Relaxed structures: AlAs

In AlAs, a fraction x of the Al atoms was replaced by Ga. Every composition used one cell of 8 atoms with 4 of these sites, and the atoms and the lattice relaxed.

Al3GaAs4 (P-43m), relaxed in PBE:
{"group": "P-43m", "cell": {"a": 5.733}, "sites": [["Al", "3c", 0, 0.5, 0.5], ["As", "4e", 0.2509, 0.2509, 0.7491], ["Ga", "1a", 0, 0, 0]]}

AlGaAs2 (P-4m2), relaxed in PBE:
{"group": "P-4m2", "cell": {"a": 4.058, "c": 5.733}, "sites": [["Al", "1c", 0.5, 0.5, 0.5], ["As", "2g", 0, 0.5, 0.2516], ["Ga", "1a", 0, 0, 0]]}

AlGa3As4 (P-43m), relaxed in PBE:
{"group": "P-43m", "cell": {"a": 5.741}, "sites": [["Al", "1b", 0.5, 0.5, 0.5], ["As", "4e", 0.2507, 0.2507, 0.2507], ["Ga", "3d", 0, 0, 0.5]]}
